Relaxed structures: LiScPdGe

The Sc and Ge atoms of LiScPdGe were arranged in different patterns on the sites that they share. All patterns used one cell of 16 atoms with 8 of these sites, and the atoms and the lattice relaxed.

LiScPdGe (F-43m), relaxed in r2SCAN (VASP):
{"group": "F-43m", "cell": {"a": 6.255}, "sites": [["Ge", "4c", 0.25, 0.25, 0.25], ["Li", "4a", 0, 0, 0], ["Pd", "4b", 0, 0, 0.5], ["Sc", "4d", 0.25, 0.25, 0.75]]}

LiScPdGe (F-43m), relaxed in PBEsol (GPAW):
{"group": "F-43m", "cell": {"a": 6.217}, "sites": [["Ge", "4c", 0.25, 0.25, 0.25], ["Li", "4a", 0, 0, 0], ["Pd", "4b", 0, 0, 0.5], ["Sc", "4d", 0.25, 0.25, 0.75]]}

LiScPdGe (P-43m), relaxed in PBEsol (GPAW):
{"group": "P-43m", "cell": {"a": 6.348}, "sites": [["Ge", "1a", 0, 0, 0], ["Ge", "3d", 0, 0, 0.5], ["Li", "4e", 0.2259, 0.2259, 0.2259], ["Pd", "4e", 0.2524, 0.2524, 0.7476], ["Sc", "1b", 0.5, 0.5, 0.5], ["Sc", "3c", 0, 0.5, 0.5]]}

LiScPdGe (P4222), relaxed in PBEsol (GPAW):
{"group": "P4_222", "cell": {"a": 6.39, "c": 6.282}, "sites": [["Ge", "2b", 0.5, 0.5, 0], ["Ge", "2c", 0, 0.5, 0], ["Li", "4n", 0.2765, 0.2765, 0.25], ["Pd", "4o", 0.2507, 0.2507, 0.75], ["Sc", "2a", 0, 0, 0], ["Sc", "2d", 0, 0.5, 0.5]]}

LiScPdGe (P4/nmm), relaxed in r2SCAN (VASP):
{"group": "P4/nmm", "origin": 2, "cell": {"a": 4.741, "c": 5.949}, "sites": [["Ge", "2b", 0.25, 0.75, 0.5], ["Li", "2c", 0.25, 0.25, 0.3042], ["Pd", "2c", 0.25, 0.25, 0.7617], ["Sc", "2a", 0.25, 0.75, 0]]}

LiScPdGe (P4/nmm), relaxed in PBEsol (GPAW):
{"group": "P4/nmm", "origin": 2, "cell": {"a": 4.688, "c": 5.935}, "sites": [["Ge", "2b", 0.25, 0.75, 0.5], ["Li", "2c", 0.25, 0.25, 0.2971], ["Pd", "2c", 0.25, 0.25, 0.7587], ["Sc", "2a", 0.25, 0.75, 0]]}
